Orthorhombic Ni3PtPd2Au2 from first principles

Ni3PtPd2Au2 was built from Pt2PdAu (Pmm2; itself made from PtAu by substitution) by replacing 75% of the Pt by Ni in an ordered pattern.

How was it computed?
PBE: plane-wave DFT (VASP), gave the structure
MACE-MPA-0: machine-learned potential, relaxed for itself

Computing times, on virtual CPUs of a shared server
Method | k-points | One run
PBE (VASP) | 8×8×8 | 2.2 min on 8 CPUs
MACE-MPA-0 | n/a | under 1 s on 1 CPU
One run is the wall time to compute the 8-atom cell from scratch, at fixed geometry with those k-points, plus any analysis of its bands, orbitals and charges, which differs between methods.

The density of states is a broadened average over interpolated bands, and can be 20% or more from the value at the Fermi level itself. The spins were started parallel, and another order may lie lower. A review of the runs doubts the density of states, as the average over energy may be far from the value at the Fermi level itself, and can even change the other way.

Where are the atoms?
data_Ni3PtPd2Au2
_symmetry_space_group_name_H-M 'Fmm2'
_symmetry_Int_Tables_number 42
_cell_length_a 5.5
_cell_length_b 8.929
_cell_length_c 9.504
_cell_angle_alpha 90
_cell_angle_beta 90
_cell_angle_gamma 90
loop_
_atom_site_label
_atom_site_fract_x
_atom_site_fract_y
_atom_site_fract_z
Pd1 0.25 0.25 0.2507
Ni1 0 0 0.6785
Pt1 0 0 0.1661
Ni2 0.2668 0 0.4107
Au1 0 0.2362 0.4996

What does the calculation predict?
Property | Method and value
Formation energy (eV/atom) | PBE gives 0.083, MACE-MPA-0 gives 0.086
Spin moment per atom (μB) | PBE gives 0.31
Volume per atom (Å³) | PBE gives 14.58, MACE-MPA-0 gives 14.65
Bulk modulus (GPa) | MACE-MPA-0 gives 157
Density of states within 0.4 eV of E_F (states/eV per atom) | PBE gives 1.38

It has no band gap in PBE, and the states at the Fermi level are mainly Ni d.

What is known of its stability?
At 0 K, MACE-MPA-0 finds no imaginary vibration in a supercell of 64 atoms. In PBE it is unstable against its elements.